Orthorhombic MnTlF5 from first principles

The starting structure is that of LiVF5 (Pnma), with V replaced by Mn, and Li replaced by Tl.

VASP relaxed the atoms and the lattice in PBE+U, with PBE PAW potentials (F, Mn_pv, Tl_d), a 520 eV cutoff, Gaussian smearing of 0.05 eV, U = 3.9 eV on Mn d and 3×3×3 k-points along the computed cell's own vectors. r2SCAN was run once at that geometry, with no U, from the same starting spins. The spins are collinear and spin–orbit coupling is left out, so no moment has an orbital part. An atom's moment is the part within a sphere round it, so the atoms' moments needn't add up to the cell's. In a test, such moments on V to Ni lay typically 0.2 to 0.4 μB from measured ordered moments. In a test, a search of spin orders like the one below ended with antiparallel spins for three in four known antiferromagnets, and with parallel ones for seven in eight ferromagnets.

Computing times, on virtual CPUs of a shared server
Method | k-points | Work | Runs | Total CPU time
PBE+U (VASP) | 3×3×3 | 1 cell of 28 atoms, relaxed | 6 | 3.4 h
r2SCAN (VASP) | 3×3×3 | 1 cell of 28 atoms, fixed geometry | 1 | 1.7 h
A total includes any relaxation, mostly from another method's geometry, and further runs for band edges, spin states, other properties or references, whose cells and meshes can differ.

The PBE+U formation energy is against the pure elements, each relaxed by the same method but with no U on Mn. It includes the fitted corrections of Wang et al. (2021) that the Materials Project uses: −0.462 eV for each F and −1.668 eV for each Mn. In a test on known compounds, such values lay typically 0.05 eV per atom from measured enthalpies, and over 0.18 in one case of ten. It doesn't show whether the crystal is stable against other compounds.

The crystal is orthorhombic (Pnma). Its 28-atom cell in JSON:
{"lattice_angstrom": [[6.8462, 0.0, 0.0], [0.0, 8.3431, 0.0], [0.0, 0.0, 7.9926]], "species": ["F", "F", "F", "F", "F", "F", "F", "F", "F", "F", "F", "F", "F", "F", "F", "F", "F", "F", "F", "F", "Mn", "Mn", "Mn", "Mn", "Tl", "Tl", "Tl", "Tl"], "fractional": [[0.9875, 0.25, 0.9955], [0.8899, 0.75, 0.3644], [0.8983, 0.25, 0.3481], [0.7983, 0.9964, 0.6452], [0.7983, 0.5036, 0.6452], [0.7017, 0.0036, 0.1452], [0.7017, 0.4964, 0.1452], [0.6017, 0.75, 0.8481], [0.6101, 0.25, 0.8644], [0.5125, 0.75, 0.4955], [0.4875, 0.25, 0.5045], [0.3899, 0.75, 0.1356], [0.3983, 0.25, 0.1519], [0.2983, 0.5036, 0.8548], [0.2983, 0.9964, 0.8548], [0.2017, 0.0036, 0.3548], [0.2017, 0.4964, 0.3548], [0.1017, 0.75, 0.6519], [0.1101, 0.25, 0.6356], [0.0125, 0.75, 0.0045], [0.7781, 0.75, 0.6249], [0.7219, 0.25, 0.1249], [0.2781, 0.75, 0.8751], [0.2219, 0.25, 0.3751], [0.7775, 0.25, 0.6157], [0.7225, 0.75, 0.1157], [0.2775, 0.25, 0.8843], [0.2225, 0.75, 0.3843]]}

Spin moments in μB, in the same order of atoms:
PBE+U: 0.00 0.00 0.00 0.00 0.00 0.00 0.00 0.00 0.00 0.00 0.00 0.00 0.00 0.00 0.00 0.00 0.00 0.00 0.00 0.00 4.63 4.63 −4.63 −4.63 0.02 0.02 −0.02 −0.02
r2SCAN: 0.00 0.01 0.01 0.00 0.00 0.00 0.00 0.01 0.01 0.00 0.00 −0.01 −0.01 0.00 0.00 0.00 0.00 −0.01 −0.01 0.00 4.53 4.53 −4.53 −4.53 0.04 0.04 −0.04 −0.04

Property | Method and value
Net spin moment of the 28-atom cell | PBE+U gives 0.00 μB, r2SCAN gives 0.00 μB
Formation energy | PBE+U gives −2.479 eV/atom
Volume | PBE+U gives 16.30 Å³ per atom

In PBE+U the state given has antiparallel spins that cancel, and a gap at the computed k-points. Its spins started with sizes of 5 μB on Mn. The crystal was first relaxed from a start with parallel spins, and two other patterns of signs were then tried at that geometry. The lower lay 14 meV per atom of Mn below the first state, so it was relaxed in its turn and is the one given. The first had parallel spins, with a net moment of 20.00 μB for this cell. An order that wasn't tried may lie lower. The relaxation kept the symmetry of the atoms and their starting spins. Any distortions of under 0.02 Å were then averaged out.